Zr3RuLiZn (I4/mmm)

This crystal was modelled from Zr3RuZn2 (P4/mmm) by replacing 50% of the Zn by Li in an ordered pattern.

The geometry is from r2SCAN (our DFT code, 500 eV cutoff) under symmetry constraints. Values from the hybrid HSE06 (our DFT code), PBEsol (our DFT code) and the machine-learned potential PET-OMAD-S follow a separate relaxation.

Computing times, on virtual CPUs of a shared AMD EPYC server
Method | k-points | One run
r2SCAN (our DFT code) | 6×6×6 | 64 s on 1 CPU
PBEsol (our DFT code) | 6×6×6 | 29 s on 1 CPU
mBEEF (VASP) | 6×6×6 | not given
r2SCAN+SOC (our DFT code) | 6×6×6 | 69 s on 2 CPUs
HSE06 (our DFT code) | 6×6×6 | 60 s on 8 CPUs
PET-OMAD-S | n/a | under 1 s on 1 CPU
One run is the wall time to compute the 12-atom cell from scratch, at fixed geometry with those k-points, plus any analysis of its bands, orbitals and charges, which differs between methods.

HSE06 tends to make a metal's bands too wide and its moments too large, so a GGA is often nearer to measurement. The density of states is a broadened average over interpolated bands, and can be 20% or more from the value at the Fermi level itself.

The crystal is tetragonal, I4/mmm (No. 139), with a = 4.658 Å, c = 19.959 Å. Its sites are Zn 4e (0, 0, 0.3320); Li 4e (0, 0, 0.1653); Zr 4d (0, 1/2, 1/4), 8g (0, 1/2, 0.0802); Ru 2b (0, 0, 1/2), 2a (0, 0, 0).

At 0 K, PBEsol finds no imaginary vibration at the zone centre. Its r2SCAN energy of mixing from Zr3RuZn2 and Zr3RuLi2 in the P4/mmm structure is −44 meV/atom.

Property | r2SCAN | HSE06 | PBEsol | PET-OMAD-S
Formation energy (eV/atom) | −0.254 | −0.284 | −0.221 | −0.212
Volume per atom (Å³) | 18.04 | 17.98 | 17.52 | 17.55
Bulk modulus (GPa) | 111 | 113 | 115 | 106
Density of states within 0.4 eV of E_F (states/eV per atom) | 0.68 | 0.51 | 0.75 | n/a
Shear modulus (GPa) | 51 | 60 | 49 | 39
Debye temperature from elasticity (K) | 347 | 373 | 338 | 303

It has no band gap in r2SCAN, and the states at the Fermi level are mainly Zr d. It has none in HSE06 either.